Relaxed structures: HfMoN2

Films of HfMoN2 with (11-20) faces were cut to different thicknesses. Each has the bulk's composition, and bare surfaces. The in-plane lattice was held at the bulk's, and all atoms relaxed.

The (11-20) surface of HfMoN2 (P-6m2), 3.6 Å film, relaxed in r2SCAN (VASP):
8
Lattice="4.4316 0 0 0 6.2676 0 0 0 14.8051" pbc="T T F"
N 0.255 5.285 6.186
Hf 2.471 5.324 6.349
N 2.471 1.004 6.821
Mo 0.255 0.922 6.958
Mo 0.255 4.056 7.847
N 2.471 4.138 7.984
Hf 2.471 2.19 8.456
N 0.255 2.151 8.619

The (11-20) surface of HfMoN2 (P-6m2), 5.4 Å film, relaxed in r2SCAN (VASP):
12
Lattice="4.4316 0 0 0 6.2676 0 0 0 16.6102" pbc="T T F"
N 0.255 5.041 6.102
Hf 2.471 5.196 6.349
N 2.471 0.9 6.726
Mo 0.255 0.696 7.077
Hf 2.471 2.241 8.305
N 0.255 2.507 8.305
N 2.471 4.455 8.305
Mo 0.255 4.737 8.305
Mo 0.255 0.696 9.533
N 2.471 0.9 9.884
Hf 2.471 5.196 10.261
N 0.255 5.041 10.508

The (11-20) surface of HfMoN2 (P-6m2), 7.2 Å film, relaxed in r2SCAN (VASP):
16
Lattice="4.4316 0 0 0 6.2676 0 0 0 18.4153" pbc="T T F"
N 0.255 4.966 6.119
Hf 2.471 5.132 6.321
N 2.471 0.789 6.854
Mo 0.255 0.594 7.163
N 0.255 2.406 8.146
N 2.471 4.356 8.208
Hf 2.471 2.218 8.344
Mo 0.255 4.61 8.342
Mo 0.255 1.477 10.073
Hf 2.471 5.351 10.072
N 2.471 1.222 10.207
N 0.255 5.54 10.27
Mo 0.255 3.728 11.252
N 2.471 3.923 11.561
Hf 2.471 1.998 12.094
N 0.255 1.832 12.296
